Relaxed structures: InGa2B2P5

In InGa2B2P5, one P atom in 15 (site 5 of 5) was replaced by Ge, As or Te. All runs used one cell of 30 atoms, in which the atoms and the lattice relaxed.

Ge substituting for P (site 5 of 5) in InGa2B2P5 (R3m), 1 in 15, relaxed in r2SCAN:
30
Lattice="-5.4588 -3.1517 0.0004 5.4588 -3.1516 -0.0002 1.8186 1.05 15.4759" pbc="T T T"
In -1.819 -3.16 0.122
In 1.824 -3.149 0.123
In 5.452 -3.147 0.121
P 1.804 -3.16 2.654
P -1.82 -3.134 2.653
P 0.015 -0.009 2.653
B 0.005 -4.199 3.264
B -1.82 -1.057 3.267
B 1.814 -1.047 3.267
P -0.003 -4.204 5.221
P 3.639 -4.199 5.226
P 1.822 -1.052 5.226
Ga 1.817 -5.252 6.125
Ga 0 -2.104 6.125
Ga 3.641 -2.1 6.132
P 1.812 -5.249 8.451
P 0 -2.11 8.451
P 3.646 -2.097 8.455
Ga -1.831 -3.144 9.354
Ga 1.83 -3.146 9.355
Ga 0.001 -0.014 9.354
P -1.82 -3.151 11.703
P 1.819 -3.152 11.703
P 0 0 11.703
B 0 -4.202 12.241
B -1.82 -1.051 12.346
B 1.819 -1.051 12.346
Ge -0.004 -4.205 14.273
P -1.82 -1.051 14.311
P 1.819 -1.051 14.311

Ge substituting for P (site 5 of 5) in InGa2B2P5 (R3m), 1 in 15, relaxed in PBEsol:
30
Lattice="-5.416 -3.1269 0.0006 5.4161 -3.1271 -0.0003 1.8039 1.0415 15.4645" pbc="T T T"
In -1.806 -3.133 0.137
In 1.812 -3.123 0.138
In 5.41 -3.125 0.137
P -1.806 -3.111 2.659
P 1.791 -3.135 2.659
P 0.014 -0.009 2.658
B 0.002 -4.168 3.249
B -1.806 -1.046 3.253
B 1.802 -1.041 3.253
P -0.004 -4.172 5.2
P 3.61 -4.166 5.206
P 1.808 -1.045 5.206
Ga 1.803 -5.211 6.121
Ga -0.001 -2.088 6.121
Ga 3.612 -2.084 6.131
P 1.796 -5.207 8.44
P -0.001 -2.095 8.44
P 3.618 -2.08 8.447
Ga -1.818 -3.119 9.361
Ga 1.815 -3.121 9.36
Ga 0.001 -0.015 9.361
P -1.805 -3.127 11.706
P 1.804 -3.128 11.706
P 0 0 11.706
B -0.001 -4.17 12.219
B -1.806 -1.043 12.333
B 1.805 -1.043 12.333
Ge -0.001 -4.17 14.253
P 3.609 -4.169 14.291
P 1.804 -1.044 14.291

As substituting for P (site 5 of 5) in InGa2B2P5 (R3m), 1 in 15, relaxed in r2SCAN:
30
Lattice="-5.4974 -3.1739 0.0001 5.4973 -3.1739 0 1.8323 1.0579 15.3594" pbc="T T T"
In 1.779 -3.204 0.086
In -1.833 -3.113 0.086
In 0.053 -0.031 0.086
P -1.833 -3.164 2.613
P 1.824 -3.179 2.613
P 0.009 -0.005 2.613
B 0.005 -4.229 3.224
B -1.832 -1.064 3.225
B 1.827 -1.055 3.225
P -0.002 -4.233 5.181
P 3.665 -4.23 5.182
P 1.834 -1.059 5.182
Ga 1.832 -5.289 6.072
Ga 0 -2.117 6.072
Ga 3.665 -2.116 6.076
P 1.83 -5.288 8.399
P 0 -2.119 8.399
P 3.667 -2.115 8.401
Ga -1.836 -3.171 9.289
Ga 1.836 -3.172 9.289
Ga 0 -0.005 9.289
P -1.83 -3.175 11.634
P 1.83 -3.175 11.634
P 5.497 -3.171 11.634
B 0 -4.232 12.201
B -1.833 -1.058 12.256
B 1.832 -1.058 12.256
As 0 -4.232 14.246
P -1.833 -1.058 14.205
P 1.832 -1.058 14.205

As substituting for P (site 5 of 5) in InGa2B2P5 (R3m), 1 in 15, relaxed in PBEsol:
30
Lattice="-5.4556 -3.1498 0 5.4559 -3.1503 0 1.8185 1.0499 15.3355" pbc="T T T"
In 1.764 -3.182 0.108
In -1.819 -3.086 0.107
In 0.055 -0.032 0.107
P 1.811 -3.155 2.622
P -1.818 -3.141 2.621
P 0.008 -0.005 2.621
B 0.004 -4.198 3.203
B -1.818 -1.054 3.204
B 1.816 -1.048 3.204
P -0.002 -4.201 5.155
P 3.637 -4.198 5.157
P 1.821 -1.051 5.157
Ga 1.818 -5.25 6.059
Ga 0 -2.101 6.059
Ga 3.638 -2.1 6.064
P 1.816 -5.249 8.38
P 0 -2.103 8.38
P 3.64 -2.099 8.384
Ga -1.823 -3.147 9.284
Ga 1.822 -3.148 9.284
Ga 0.001 -0.005 9.284
P -1.817 -3.151 11.627
P 1.816 -3.152 11.627
P 5.456 -3.149 11.627
B 0 -4.2 12.175
B -1.819 -1.05 12.231
B 1.818 -1.05 12.231
As 0 -4.2 14.217
P 1.819 -1.05 14.175
P -1.818 -1.05 14.176

Te substituting for P (site 5 of 5) in InGa2B2P5 (R3m), 1 in 15, relaxed in r2SCAN:
30
Lattice="-5.5029 -3.1771 0.0052 5.5019 -3.1753 -0.0026 1.8231 1.0526 15.5603" pbc="T T T"
In 1.6 -3.311 0.2
In -1.833 -2.903 0.206
In 0.238 -0.135 0.203
P -1.841 -3.156 2.725
P 1.806 -3.192 2.72
P 0.014 -0.016 2.722
B 0.018 -4.224 3.309
B -1.841 -1.091 3.31
B 1.803 -1.049 3.307
P -0.005 -4.237 5.264
P 3.664 -4.235 5.262
P 1.831 -1.061 5.262
Ga -3.672 -2.12 6.158
Ga -0.003 -2.119 6.155
Ga 3.666 -2.118 6.151
P 1.822 -5.295 8.49
P -0.008 -2.127 8.49
P 3.665 -2.119 8.485
Ga -1.848 -3.177 9.373
Ga 1.833 -3.176 9.371
Ga -0.007 -0.011 9.371
P -1.836 -3.18 11.727
P 1.824 -3.181 11.724
P 5.498 -3.175 11.721
B -0.004 -4.237 12.187
B -1.841 -1.065 12.373
B 1.826 -1.061 12.37
P -1.845 -1.066 14.339
P 1.823 -1.064 14.337
Te -0.01 -4.241 14.462

Te substituting for P (site 5 of 5) in InGa2B2P5 (R3m), 1 in 15, relaxed in PBEsol:
30
Lattice="-5.4521 -3.1478 0.001 5.4475 -3.1397 -0.0005 1.8151 1.0479 15.5685" pbc="T T T"
In 1.572 -3.282 0.207
In -1.821 -2.868 0.209
In 0.239 -0.14 0.208
P 1.797 -3.153 2.722
P -1.82 -3.127 2.725
P 0.015 -0.01 2.724
B 0.014 -4.182 3.303
B -1.818 -1.068 3.304
B 1.799 -1.038 3.303
P -0.006 -4.193 5.25
P 3.63 -4.186 5.251
P 1.818 -1.048 5.251
Ga -3.634 -2.098 6.164
Ga 0 -2.095 6.164
Ga 3.633 -2.092 6.167
P 1.806 -5.237 8.489
P -0.004 -2.103 8.489
P 3.634 -2.092 8.49
Ga -1.827 -3.141 9.393
Ga 1.82 -3.139 9.393
Ga 0 -0.009 9.393
P -1.817 -3.145 11.741
P 1.812 -3.143 11.74
P 5.448 -3.138 11.74
B -0.002 -4.191 12.193
B -1.819 -1.051 12.369
B 1.813 -1.047 12.369
P -1.823 -1.054 14.328
P 1.809 -1.049 14.327
Te -0.008 -4.195 14.456
